RhPtGe (F-43m)

The starting structure is a calculated one from the Open Quantum Materials Database.

Method
Our DFT code relaxed the cell in r2SCAN, with our DFT code's soft PAW datasets, plane waves to 500 eV, Gaussian smearing of 0.1 eV. That geometry also served for the hybrid HSE06 (our DFT code). A copy was also relaxed with PBEsol (our DFT code) and the machine-learned potential PET-OMat-S.

Computing times, on virtual CPUs of a shared AMD EPYC server
Method | k-points | One run
r2SCAN (our DFT code) | 12×12×12 | 32 s on 1 CPU
r2SCAN (VASP) | 12×12×12 | not given
PBEsol (our DFT code) | 12×12×12 | 22 s on 1 CPU
MS-PBEl (VASP) | 12×12×12 | not given
r2SCAN+SOC (our DFT code) | 12×12×12 | 53 s on 1 CPU
HSE06 (our DFT code) | 11×11×11 | 84 s on 6 CPUs
PET-OMat-S | n/a | under 1 s on 1 CPU
PBEsol+DMFT (w2dynamics) | 10×10×10 | not given
One run is the wall time to compute the 3-atom cell from scratch, at fixed geometry with those k-points, plus any analysis of its bands, orbitals and charges, which differs between methods. DMFT's k-points and times are for primitive cells, which can have fewer atoms, and one run covers its bands and all the iterations of its loop.

The Fermi velocity is from interpolated bands, which at times puts it 10 to 20% too low. HSE06 tends to make a metal's bands too wide and its moments too large, so a GGA is often nearer to measurement. The density of states is a broadened average over interpolated bands, and can be 20% or more from the value at the Fermi level itself.

Structure
The crystal is cubic, F-43m (No. 216), with a = 5.753 Å. Its sites are Ge 4c (1/4, 1/4, 1/4); Rh 4a (0, 0, 0); Pt 4b (0, 0, 1/2).

Properties
Property | r2SCAN | HSE06 | PBEsol | PET-OMat-S
Formation energy (eV/atom) | −0.509 | n/a | −0.468 | −0.464
Volume per atom (Å³) | 15.86 | n/a | 15.68 | 16.30
Bulk modulus (GPa) | n/a | n/a | 211 | 176
Density of states at E_F (states/eV per atom) | 0.35 | 0.30 | 0.35 | n/a
Shear modulus (GPa) | n/a | n/a | 69 | 66
Debye temperature from elasticity (K) | n/a | n/a | 306 | 301
Highest phonon at Γ (cm⁻¹) | n/a | n/a | 248 | 235
Mean Fermi velocity (10⁵ m/s) | 8.4 | 9.8 | 8.2 | n/a

It has no band gap in r2SCAN, and the states at the Fermi level are mainly Rh d and Pt d. It has none in HSE06 either. Dynamical mean-field theory (PBEsol+DMFT in w2dynamics; U = 4.5 eV and J = 0.67 eV on Rh d) describes the paramagnet at 600 K. Such results depend on U and J. The paramagnet is a Fermi liquid. It has a mass enhancement of 1.1 and no large unscreened d moment.

Stability
At 0 K, PBEsol finds no imaginary vibration at the zone centre.